Relaxed structures: Nb5VN3

Biaxial strain was applied to Nb5VN3 in the (001) plane. Positive strain is tensile. Indices refer to the conventional cell of the ordered crystal (Cm). On the hexagonal axes of the simpler crystal in which V and Nb aren't told apart, (001) is of the type {0001}. The atoms and the rest of the lattice relaxed, so that the only stress is the imposed one.

Nb5VN3 (Cm), -1.5% biaxial strain in the (001) plane, relaxed in PBE (Quantum ESPRESSO):
{"group": "Cm", "cell": {"a": 5.158, "b": 8.982, "c": 4.99, "beta": 91.45}, "sites": [["N", "2a", 0.0102, 0, 0.0105], ["N", "4b", 0.4953, 0.164, 0.4917], ["Nb", "2a", 0.1656, 0.5, 0.7506], ["Nb", "4b", 0.1712, 0.1653, 0.7536], ["Nb", "4b", 0.3298, 0.3334, 0.2468], ["V", "2a", 0.3316, 0, 0.2548]]}

Nb5VN3 (Cm), -0.75% biaxial strain in the (001) plane, relaxed in PBE (Quantum ESPRESSO):
{"group": "Cm", "cell": {"a": 5.197, "b": 9.051, "c": 4.958, "beta": 91.42}, "sites": [["N", "2a", 0.4901, 0.5, 0.9896], ["N", "4b", 0.0047, 0.336, 0.5082], ["Nb", "2a", 0.3346, 0, 0.2496], ["Nb", "4b", 0.1698, 0.1666, 0.7529], ["Nb", "4b", 0.3289, 0.3348, 0.2466], ["V", "2a", 0.1685, 0.5, 0.7454]]}

Nb5VN3 (Cm), +0.75% biaxial strain in the (001) plane, relaxed in PBE (Quantum ESPRESSO):
{"group": "Cm", "cell": {"a": 5.276, "b": 9.187, "c": 4.897, "beta": 91.41}, "sites": [["N", "2a", 0.4906, 0.5, 0.9898], ["N", "4b", 0.0046, 0.3359, 0.508], ["Nb", "2a", 0.3342, 0, 0.2508], ["Nb", "4b", 0.1694, 0.1666, 0.7522], ["Nb", "4b", 0.3288, 0.3352, 0.247], ["V", "2a", 0.1696, 0.5, 0.745]]}

Nb5VN3 (Cm), +1.5% biaxial strain in the (001) plane, relaxed in PBE (Quantum ESPRESSO):
{"group": "Cm", "cell": {"a": 5.315, "b": 9.256, "c": 4.866, "beta": 91.38}, "sites": [["N", "2a", 0.4908, 0.5, 0.99], ["N", "4b", 0.0045, 0.3359, 0.5079], ["Nb", "2a", 0.334, 0, 0.2512], ["Nb", "4b", 0.1691, 0.1665, 0.7518], ["Nb", "4b", 0.3289, 0.3354, 0.2473], ["V", "2a", 0.1702, 0.5, 0.7448]]}

Nb5VN3 (Cm), +1.5% biaxial strain in the (001) plane, other dimensions held, relaxed in PBE (Quantum ESPRESSO):
{"group": "Cm", "cell": {"a": 5.315, "b": 9.256, "c": 4.928, "beta": 91.44}, "sites": [["N", "2a", 0.491, 0.5, 0.99], ["N", "4b", 0.0045, 0.3358, 0.5078], ["Nb", "2a", 0.3338, 0, 0.2519], ["Nb", "4b", 0.1692, 0.1665, 0.7518], ["Nb", "4b", 0.3288, 0.3353, 0.2472], ["V", "2a", 0.1703, 0.5, 0.7444]]}
